Relaxed structures: Ni

The outermost plane of Ni on both faces of a (10-10) film of Ni was replaced by Cu, Pt or Au. The film has 8 atoms in its cell. They relaxed, at the in-plane lattice that an earlier step gave it.

A (10-10) film of Ni, about 9 Å thick, spin-polarized, relaxed in PBE (VASP):
8
Lattice="2.482 0 0 0 4.0872 0 0 0 20.1742" pbc="T T F"
Ni 1.241 3.065 6.621
Ni 0 1.022 7.177
Ni 0 3.065 8.689
Ni 1.241 1.022 9.355
Ni 1.241 3.065 10.82
Ni 0 1.022 11.485
Ni 0 3.065 12.997
Ni 1.241 1.022 13.553

A (10-10) film of Ni, about 9 Å thick, with Cu for the outermost Ni, spin-polarized, relaxed in PBE (VASP):
8
Lattice="2.482 0 0 0 4.0872 0 0 0 19.929" pbc="T T F"
Cu 1.241 3.065 6.369
Ni 0 1.022 7.099
Ni 0 3.065 8.549
Ni 1.241 1.022 9.237
Ni 1.241 3.065 10.692
Ni 0 1.022 11.381
Ni 0 3.065 12.83
Cu 1.241 1.022 13.56

A (10-10) film of Ni, about 9 Å thick, with Pt for the outermost Ni, spin-polarized, relaxed in PBE (VASP):
8
Lattice="2.482 0 0 0 4.0872 0 0 0 19.929" pbc="T T F"
Pt 1.241 3.065 6.245
Ni 0 1.022 7.045
Ni 0 3.065 8.542
Ni 1.241 1.022 9.262
Ni 1.241 3.065 10.667
Ni 0 1.022 11.387
Ni 0 3.065 12.884
Pt 1.241 1.022 13.684

A (10-10) film of Ni, about 9 Å thick, with Au for the outermost Ni, spin-polarized, relaxed in PBE (VASP):
8
Lattice="2.482 0 0 0 4.0872 0 0 0 19.929" pbc="T T F"
Au 1.241 3.065 5.983
Ni 0 1.022 7.131
Ni 0 3.065 8.519
Ni 1.241 1.022 9.261
Ni 1.241 3.065 10.668
Ni 0 1.022 11.41
Ni 0 3.065 12.798
Au 1.241 1.022 13.946
